Relaxed structures: MgZn5Te6

In MgZn5Te6, every Te atom was replaced by S or Se. Each began in the structure of MgZn5Te6, and the atoms and the lattice relaxed within its symmetry.

MgZn5S6 (Pmm2), relaxed in PBE (CP2K):
{"group": "Pmm2", "cell": {"a": 3.887, "b": 11.703, "c": 5.496}, "sites": [["Mg", "1a", 0, 0, 0.5062], ["S", "1b", 0, 0.5, 0.751], ["S", "1c", 0.5, 0, 0.2306], ["S", "2g", 0, 0.1751, 0.7559], ["S", "2h", 0.5, 0.3357, 0.2517], ["Zn", "1d", 0.5, 0.5, 0.9982], ["Zn", "2g", 0, 0.3367, 0.4985], ["Zn", "2h", 0.5, 0.1714, 0.0009]]}
